Mo2AsP (Pmm2)

Mo2AsP was derived from MoP (P-6m2) by making a 1 + 1 superlattice of P and As (10-10) planes.

Structure relaxed by r2SCAN in the program VASP. Also run on that structure: the hybrid HSE06 (VASP) and RPA@r2SCAN (VASP). Relaxed separately: PBEsol (GPAW).

Computing times, on virtual CPUs of a shared Intel Xeon server
Method | k-points | One run
r2SCAN (VASP) | 12×12×7 | not given
r2SCAN (GPAW) | 12×12×7 | 3.9 min on 4 CPUs
PBEsol (GPAW) | 12×12×7 | 2.2 min on 2 CPUs
OFR2 (VASP) | 12×12×7 | not given
SCAN (VASP) | 12×12×7 | not given
HSE06 (VASP) | 12×12×6 | not given
RPA@r2SCAN (VASP) | n/a | not given
PBEsol+DMFT (w2dynamics) | 10×10×6 | not given
One run is the wall time to compute the 4-atom cell from scratch, at fixed geometry with those k-points, plus any analysis of its bands, orbitals and charges, which differs between methods. HSE06 (VASP) takes its exact exchange from every second k-point along each axis. The RPA's time for a cell covers about twenty starts of its program, on the primitive cell and several k-meshes, which count as one run. DMFT's k-points and times are for primitive cells, which can have fewer atoms, and one run covers its bands and all the iterations of its loop.

The formation energy's elemental references include orthorhombic P. The RPA's numerical error is about 5 meV per atom in a crystal with a clear gap and 15 in one without, or at times three times that, so it doesn't resolve smaller differences. HSE06 tends to make a metal's bands too wide and its moments too large, so a GGA is often nearer to measurement. The density of states is a broadened average over interpolated bands, and can be 20% or more from the value at the Fermi level itself.

data_Mo2AsP
_symmetry_space_group_name_H-M 'Pmm2'
_symmetry_Int_Tables_number 25
_cell_length_a 3.249
_cell_length_b 3.283
_cell_length_c 5.741
_cell_angle_alpha 90
_cell_angle_beta 90
_cell_angle_gamma 90
loop_
_atom_site_label
_atom_site_fract_x
_atom_site_fract_y
_atom_site_fract_z
As1 0.5 0.5 0.8313
P1 0.5 0 0.3338
Mo1 0 0 0.0156
Mo2 0 0.5 0.4859

Property | Method and value
Formation energy (eV/atom) | r2SCAN gives −0.485, PBEsol gives −0.522, RPA@r2SCAN gives −0.475
Volume per atom (Å³) | r2SCAN gives 15.30, PBEsol gives 15.01
Bulk modulus (GPa) | PBEsol gives 217
Density of states within 0.4 eV of E_F (states/eV per atom) | r2SCAN gives 0.42, HSE06 gives 0.33, PBEsol gives 0.44
Shear modulus (GPa) | PBEsol gives 125
Debye temperature from elasticity (K) | PBEsol gives 522

It has no band gap in r2SCAN, and the states at the Fermi level are mainly Mo d. It has none in HSE06 either. Dynamical mean-field theory (PBEsol+DMFT in w2dynamics; U = 3.2 eV and J = 0.53 eV on Mo d; a static U of 2 eV on As p and 2 eV on P p) describes the paramagnet at 600 K. Such results depend on U and J, and some true Mott insulators stay metals. The paramagnet is a Fermi liquid. It has a mass enhancement of 1.1 and no large unscreened d moment.

At 0 K, PBEsol finds no imaginary vibration at the zone centre.